Relaxed structures: MnCo2Ga3

Hydrostatic pressure was applied to MnCo2Ga3. The atoms and the lattice relaxed at each pressure.

MnCo2Ga3 (P4/mmm), spin-polarized, relaxed in WC (GPAW):
{"group": "P4/mmm", "cell": {"a": 2.792, "c": 9.303}, "sites": [["Co", "2g", 0, 0, 0.3406], ["Ga", "1d", 0.5, 0.5, 0.5], ["Ga", "2h", 0.5, 0.5, 0.1795], ["Mn", "1a", 0, 0, 0]]}

MnCo2Ga3 (P4/mmm), at 4 GPa, spin-polarized, relaxed in PBEsol (VASP):
{"group": "P4/mmm", "cell": {"a": 2.76, "c": 9.159}, "sites": [["Co", "2g", 0, 0, 0.3404], ["Ga", "1d", 0.5, 0.5, 0.5], ["Ga", "2h", 0.5, 0.5, 0.1791], ["Mn", "1a", 0, 0, 0]]}

MnCo2Ga3 (P4/mmm), at 8 GPa, spin-polarized, relaxed in PBEsol (VASP):
{"group": "P4/mmm", "cell": {"a": 2.747, "c": 9.066}, "sites": [["Co", "2g", 0, 0, 0.3399], ["Ga", "1d", 0.5, 0.5, 0.5], ["Ga", "2h", 0.5, 0.5, 0.1785], ["Mn", "1a", 0, 0, 0]]}

MnCo2Ga3 (P4/mmm), at 12 GPa, spin-polarized, relaxed in PBEsol (VASP):
{"group": "P4/mmm", "cell": {"a": 2.736, "c": 8.979}, "sites": [["Co", "2g", 0, 0, 0.3395], ["Ga", "1d", 0.5, 0.5, 0.5], ["Ga", "2h", 0.5, 0.5, 0.1779], ["Mn", "1a", 0, 0, 0]]}

MnCo2Ga3 (P4/mmm), at 12 GPa, spin-polarized, relaxed in WC (GPAW):
{"group": "P4/mmm", "cell": {"a": 2.758, "c": 8.984}, "sites": [["Co", "2g", 0, 0, 0.339], ["Ga", "1d", 0.5, 0.5, 0.5], ["Ga", "2h", 0.5, 0.5, 0.1773], ["Mn", "1a", 0, 0, 0]]}
